Relaxed structures: GeSi5N8

One point defect at a time was put into GeSi5N8: N vacancy (site 5 of 8); Si vacancy (site 5 of 5). The perfect cell has 28 atoms. Its lattice was held, and the atoms relaxed.

A neutral N vacancy (site 5 of 8) in GeSi5N8 (Pm), 28-atom cell, spin-polarized, relaxed in PBEsol (VASP):
27
Lattice="0 -5.8765 0 7.6765 0 0.0092 -3.8302 2.9382 6.6834" pbc="T T T"
N 5.335 -2.937 0.102
N 5.335 -0.001 0.102
Ge 5.243 -1.469 1.144
Ge 5.212 -4.407 1.178
Si 2.191 -4.407 1.532
Si 2.221 -1.469 1.559
N 1.363 -2.937 1.985
N 1.363 -0.001 1.985
N -1.003 -4.407 2.278
N 3.734 -4.407 2.323
N -1.012 -1.469 2.305
N 3.806 -1.469 2.265
Si -0.207 -2.941 2.744
Si -0.207 0.003 2.744
Si 4.073 -1.469 3.986
Si 3.891 1.469 4.079
N 0.028 -2.951 4.463
N 4.844 -2.959 4.541
N 0.028 0.013 4.463
N 4.844 0.021 4.541
N 2.462 -1.469 4.603
Si 1.68 -2.939 5.05
Si 1.68 0.001 5.05
Si -1.372 -2.948 5.523
Si -1.372 0.01 5.523
N -1.377 -1.469 6.483
N -1.386 1.469 6.499

A neutral Si vacancy (site 5 of 5) in GeSi5N8 (Pm), 28-atom cell, spin-polarized, relaxed in PBEsol (VASP):
27
Lattice="0 -5.8765 0 7.6765 0 0.0092 -3.8302 2.9382 6.6834" pbc="T T T"
N 5.255 0 0.157
Ge 5.266 -4.359 1.11
Ge 5.266 -1.517 1.11
Si 2.236 -4.41 1.608
Si 2.236 -1.467 1.608
N 1.388 -2.938 2.002
N 1.404 0 2.023
N -0.955 -4.404 2.249
N -0.955 -1.472 2.249
N 3.839 -4.417 2.276
N 3.839 -1.459 2.276
Si -0.166 0 2.726
Si -0.18 -2.938 2.756
Si 4.068 -1.492 4
Si 4.068 1.492 4
N -0.192 0 4.446
N -0.024 -2.938 4.487
N 4.955 -2.938 4.473
N 2.472 -1.663 4.531
N 2.472 1.663 4.531
N 4.794 0 4.589
Si 1.566 -2.938 5.15
Si -1.386 -2.938 5.562
Si -1.45 0 5.613
N -1.427 -1.48 6.539
N -1.427 1.48 6.539
N 1.437 0 6.683
